Relaxed structures: BaSr2Ag6

Films of BaSr2Ag6 with (10-10) faces were cut to different thicknesses. Each has the bulk's composition, and bare surfaces. Indices refer to the conventional cell of the ordered crystal (P6/mmm). On the hexagonal axes of the simpler crystal in which Sr and Ba aren't told apart, (10-10) is of the type {11-20}. The in-plane lattice was held at the bulk's, and all atoms relaxed.

The (10-10) surface of BaSr2Ag6 (P6/mmm), 7.1 Å film, relaxed in r2SCAN:
9
Lattice="8.3055 0 0 0 4.1678 0 0 0 17.7758" pbc="T T F"
Ag 2.76 2.084 6.478
Ag 5.546 2.084 6.478
Sr 0 0 6.734
Ba 4.153 0 8.888
Ag 1.368 2.084 8.888
Ag 6.938 2.084 8.888
Sr 0 0 11.042
Ag 2.76 2.084 11.298
Ag 5.546 2.084 11.298

The (10-10) surface of BaSr2Ag6 (P6/mmm), 7.1 Å film, relaxed in PBEsol:
9
Lattice="8.2225 0 0 0 4.0625 0 0 0 17.7758" pbc="T T F"
Ag 2.736 2.031 6.503
Ag 5.487 2.031 6.503
Sr 0 0 6.757
Ba 4.111 0 8.888
Ag 1.36 2.031 8.888
Ag 6.863 2.031 8.888
Sr 0 0 11.019
Ag 2.736 2.031 11.273
Ag 5.487 2.031 11.273

The (10-10) surface of BaSr2Ag6 (P6/mmm), 14.2 Å film, relaxed in r2SCAN:
18
Lattice="8.3055 0 0 0 4.1678 0 0 0 24.8969" pbc="T T F"
Ag 2.742 2.084 6.424
Ag 5.564 2.084 6.424
Sr 0 0 6.729
Ba 4.153 0 8.789
Ag 1.371 2.084 8.874
Ag 6.935 2.084 8.874
Sr 0 0 11.236
Ag 2.768 2.084 11.267
Ag 5.538 2.084 11.267
Ag 1.385 2.084 13.63
Ag 6.92 2.084 13.63
Sr 4.153 0 13.661
Ag 2.782 2.084 16.023
Ag 5.523 2.084 16.023
Ba 0 0 16.108
Sr 4.153 0 18.168
Ag 1.411 2.084 18.473
Ag 6.895 2.084 18.473

The (10-10) surface of BaSr2Ag6 (P6/mmm), 14.2 Å film, relaxed in PBEsol:
18
Lattice="8.2225 0 0 0 4.0625 0 0 0 24.8969" pbc="T T F"
Ag 2.72 2.031 6.488
Ag 5.502 2.031 6.488
Sr 0 0 6.78
Ba 4.111 0 8.83
Ag 1.36 2.031 8.905
Ag 6.862 2.031 8.905
Sr 0 0 11.252
Ag 2.739 2.031 11.276
Ag 5.483 2.031 11.276
Sr 4.111 0 13.645
Ag 1.372 2.031 13.62
Ag 6.851 2.031 13.62
Ag 2.751 2.031 15.991
Ag 5.471 2.031 15.991
Ba 0 0 16.067
Sr 4.111 0 18.117
Ag 1.391 2.031 18.409
Ag 6.832 2.031 18.409

The (10-10) surface of BaSr2Ag6 (P6/mmm), 21.4 Å film, relaxed in r2SCAN:
27
Lattice="8.3055 0 0 0 4.1678 0 0 0 32.018" pbc="T T F"
Ag 2.744 2.084 6.392
Ag 5.561 2.084 6.392
Sr 0 0 6.69
Ba 4.153 0 8.748
Ag 1.371 2.084 8.842
Ag 6.935 2.084 8.842
Sr 0 0 11.217
Ag 2.77 2.084 11.231
Ag 5.536 2.084 11.231
Sr 4.153 0 13.631
Ag 1.393 2.084 13.592
Ag 6.912 2.084 13.592
Ba 0 0 16.009
Ag 2.789 2.084 16.009
Ag 5.517 2.084 16.009
Sr 4.153 0 18.387
Ag 1.393 2.084 18.426
Ag 6.912 2.084 18.426
Sr 0 0 20.801
Ag 2.77 2.084 20.787
Ag 5.536 2.084 20.787
Ag 1.371 2.084 23.176
Ag 6.935 2.084 23.176
Ba 4.153 0 23.27
Sr 0 0 25.328
Ag 2.744 2.084 25.626
Ag 5.561 2.084 25.626

The (10-10) surface of BaSr2Ag6 (P6/mmm), 21.4 Å film, relaxed in PBEsol:
27
Lattice="8.2225 0 0 0 4.0625 0 0 0 32.018" pbc="T T F"
Ag 2.722 2.031 6.489
Ag 5.5 2.031 6.489
Sr 0 0 6.777
Ba 4.111 0 8.822
Ag 1.36 2.031 8.908
Ag 6.862 2.031 8.908
Sr 0 0 11.265
Ag 2.742 2.031 11.276
Ag 5.481 2.031 11.276
Ag 1.378 2.031 13.618
Ag 6.844 2.031 13.618
Sr 4.111 0 13.655
Ba 0 0 16.009
Ag 2.758 2.031 16.009
Ag 5.464 2.031 16.009
Sr 4.111 0 18.363
Ag 1.378 2.031 18.4
Ag 6.844 2.031 18.4
Ag 2.742 2.031 20.742
Ag 5.481 2.031 20.742
Sr 0 0 20.753
Ag 1.36 2.031 23.11
Ag 6.862 2.031 23.11
Ba 4.111 0 23.196
Sr 0 0 25.241
Ag 2.722 2.031 25.529
Ag 5.5 2.031 25.529
